Crystal record: PtAgF6 (P-31c)

The starting structure is a calculated one from the Alexandria database (agm005731182).

The geometry is from r2SCAN (our DFT code, 500 eV cutoff) under symmetry constraints. Values from PBEsol (our DFT code), the machine-learned potential PET-MAD-S 1.6 and the hybrid HSE06 (our DFT code) follow a separate relaxation.

Computing times, on virtual CPUs of a shared AMD EPYC server
Method | k-points | One run
r2SCAN (our DFT code) | 7×7×3 | 42 s on 1 CPU
r2SCAN (VASP) | 7×7×3 | not given
PBEsol (our DFT code) | 7×7×3 | 28 s on 1 CPU
MS-B86bl (VASP) | 7×7×3 | not given
r2SCAN+SOC (our DFT code) | 7×7×3 | 52 s on 2 CPUs
HSE06 (our DFT code) | 7×7×3 | 44 s on 8 CPUs
PET-MAD-S 1.6 | n/a | under 1 s on 1 CPU
One run is the wall time to compute the 16-atom cell from scratch, at fixed geometry with those k-points, plus any analysis of its bands, orbitals and charges, which differs between methods.

HSE06 tends to make a metal's bands too wide and its moments too large, so a GGA is often nearer to measurement. The density of states is a broadened average over interpolated bands, and can be 20% or more from the value at the Fermi level itself.

data_PtAgF6
_symmetry_space_group_name_H-M 'P-31c'
_symmetry_Int_Tables_number 163
_cell_length_a 5.058
_cell_length_b 5.058
_cell_length_c 9.801
_cell_angle_alpha 90
_cell_angle_beta 90
_cell_angle_gamma 120
loop_
_atom_site_label
_atom_site_fract_x
_atom_site_fract_y
_atom_site_fract_z
F1 0.322 0.0281 0.1147
Ag1 0.3333 0.6667 0.25
Pt1 0 0 0

At 0 K, PBEsol finds a vibration that is very soft or unstable.

Property | Method and value
Formation energy (eV/atom) | r2SCAN gives −1.452, PBEsol gives −1.265, PET-MAD-S 1.6 gives −1.465, HSE06 gives −1.262
Bulk modulus (GPa) | PBEsol gives 30
Density of states within 0.4 eV of E_F (states/eV per atom) | r2SCAN gives 0.73, PBEsol gives 0.79, HSE06 gives 0.59
Shear modulus (GPa) | PBEsol gives 7